Relaxed structures: Bi2Sb2Se3Te3

Sheets with different numbers of (100) layers were taken from layered Bi2Sb2Se3Te3, stacked as in the bulk. Indices refer to the conventional cell of the ordered crystal (Cm). On the hexagonal axes of the simpler crystal in which Se and Te aren't told apart, (100) is of the type {0001}. Each sheet stands free in vacuum, and its atoms and in-plane lattice relaxed.

A sheet of Bi2Sb2Se3Te3 (Cm), 1 layer, relaxed in PBE+D3(BJ) (VASP):
10
Lattice="7.2399 0 0 0 4.1817 0 0 0 20.3875" pbc="T T F"
Te 1.212 2.091 6.455
Se 4.825 0 6.723
Sb 2.458 0 8.171
Sb 6.001 2.091 8.226
Te 0.007 0 10.193
Te 3.613 2.091 10.225
Bi 4.827 0 12.339
Bi 1.195 2.091 12.366
Se 2.41 0 13.9
Se 6.031 2.091 13.903

A sheet of Bi2Sb2Se3Te3 (Cm), 2 layers, relaxed in PBE+D3(BJ) (VASP):
20
Lattice="7.2617 0 0 0 4.1936 0 0 0 30.1233" pbc="T T F"
Te 1.211 2.097 6.426
Se 4.845 0 6.701
Sb 2.461 0 8.133
Sb 6.019 2.097 8.193
Te 0.019 0 10.162
Te 3.617 2.097 10.183
Bi 4.84 0 12.268
Bi 1.21 2.097 12.327
Se 6.031 2.097 13.849
Se 2.443 0 13.866
Te 7.26 0 16.261
Se 3.617 2.097 16.484
Sb 4.792 0 17.996
Sb 1.258 2.097 17.967
Te 2.41 0 20.012
Te 6.044 2.097 19.955
Bi 7.245 0 22.131
Bi 3.629 2.097 22.118
Se 4.836 0 23.67
Se 1.195 2.097 23.661
